Crystal record: ZnIn2S4 (Aem2)

This crystal was modelled from ZnIn2Te4 (I-4) by replacing Te by S, then rearranging the Zn and In atoms into a pattern of space group Aem2.

Method
The geometry is from r2SCAN (VASP, 450 eV cutoff) under symmetry constraints. Single-point runs followed with the hybrid HSE06@PBE (GPAW). Values from PBEsol (GPAW) follow a separate relaxation.

Computing times, on virtual CPUs of a shared Intel Xeon server
Method | k-points | One run
r2SCAN (VASP) | 4×4×3 | not given
r2SCAN (GPAW) | 4×4×3 | 16 min on 8 CPUs
PBEsol (GPAW) | 4×4×3 | 8.6 min on 2 CPUs
LAK (VASP) | 4×4×3 | not given
HSE06@PBE (GPAW) | 2×2×2 | 2.2 min on 4 CPUs
One run is the wall time to compute the 14-atom cell from scratch, at fixed geometry with those k-points, plus any analysis of its bands, orbitals and charges, which differs between methods.

The formation energy's elemental references include the S8 molecule.

Structure
data_ZnIn2S4
_symmetry_space_group_name_H-M 'Aem2'
_symmetry_Int_Tables_number 39
_cell_length_a 7.77
_cell_length_b 7.787
_cell_length_c 11.176
_cell_angle_alpha 90
_cell_angle_beta 90
_cell_angle_gamma 90
loop_
_atom_site_label
_atom_site_fract_x
_atom_site_fract_y
_atom_site_fract_z
Zn1 0 0 0.0038
In1 0.5 0 0.4971
In2 0.229 0.25 0.7502
S1 0.0188 0.25 0.1178
S2 0.4889 0.25 0.1364
S3 0.2391 0.0154 0.3724

Properties
Property | r2SCAN | HSE06@PBE | PBEsol
Band gap (eV) | 1.94 | 2.47 | 1.40
Formation energy (eV/atom) | −0.809 | n/a | −0.644
Volume per atom (Å³) | 24.15 | n/a | 23.30
Harmonic-mean electron mass (m_e) | 0.221 | n/a | 0.174

In r2SCAN the gap is direct in this ordered cell; the valence edge is mainly S p; the conduction edge is mainly In s, S s and S p.

Experiment
A sample of this composition has been made, with a cell that fits Fd-3m (quoted by Brik et al., 2014).

Stability
At 0 K, the machine-learned potential PET-OMat-S finds no imaginary vibration in a supercell of 56 atoms. In r2SCAN another ordering, of space group Fmm2, lies 14 meV/atom lower.